Relaxed structures: K2MnCoF6

A uniaxial stress strained K2MnCoF6 along [100]. Positive strain is tensile. Indices refer to the conventional cell of the ordered crystal (P4/mmm). The atoms and the rest of the lattice relaxed, so that the only stress is the imposed one.

K2MnCoF6 (P4/mmm), +0.8% uniaxial strain along [100], spin-polarized, not the ground state, relaxed in PBEsol:
{"group": "Pmmm", "cell": {"a": 4.061, "b": 4.106, "c": 8.262}, "sites": [["Co", "1a", 0, 0, 0], ["F", "1b", 0.5, 0, 0], ["F", "1d", 0.5, 0, 0.5], ["F", "1e", 0, 0.5, 0], ["F", "1g", 0, 0.5, 0.5], ["F", "2q", 0, 0, 0.2476], ["K", "2t", 0.5, 0.5, 0.2349], ["Mn", "1c", 0, 0, 0.5]]}

K2MnCoF6 (P4/mmm), +1.6% uniaxial strain along [100], spin-polarized, not the ground state, relaxed in PBEsol:
{"group": "Pmmm", "cell": {"a": 4.049, "b": 4.139, "c": 8.243}, "sites": [["Co", "1a", 0, 0, 0], ["F", "1b", 0.5, 0, 0], ["F", "1d", 0.5, 0, 0.5], ["F", "1e", 0, 0.5, 0], ["F", "1g", 0, 0.5, 0.5], ["F", "2q", 0, 0, 0.2477], ["K", "2t", 0.5, 0.5, 0.2351], ["Mn", "1c", 0, 0, 0.5]]}

K2MnCoF6 (P4/mmm), +2.4% uniaxial strain along [100], spin-polarized, not the ground state, relaxed in PBEsol:
{"group": "Pmmm", "cell": {"a": 4.039, "b": 4.171, "c": 8.222}, "sites": [["Co", "1a", 0, 0, 0], ["F", "1b", 0.5, 0, 0], ["F", "1d", 0.5, 0, 0.5], ["F", "1e", 0, 0.5, 0], ["F", "1g", 0, 0.5, 0.5], ["F", "2q", 0, 0, 0.2479], ["K", "2t", 0.5, 0.5, 0.2353], ["Mn", "1c", 0, 0, 0.5]]}

K2MnCoF6 (P4/mmm), +2.4% uniaxial strain along [100], other dimensions held, spin-polarized, not the ground state, relaxed in PBEsol:
{"group": "Pmmm", "cell": {"a": 4.074, "b": 4.171, "c": 8.28}, "sites": [["Co", "1a", 0, 0, 0], ["F", "1b", 0.5, 0, 0], ["F", "1d", 0.5, 0, 0.5], ["F", "1e", 0, 0.5, 0], ["F", "1g", 0, 0.5, 0.5], ["F", "2q", 0, 0, 0.2472], ["K", "2t", 0.5, 0.5, 0.2349], ["Mn", "1c", 0, 0, 0.5]]}
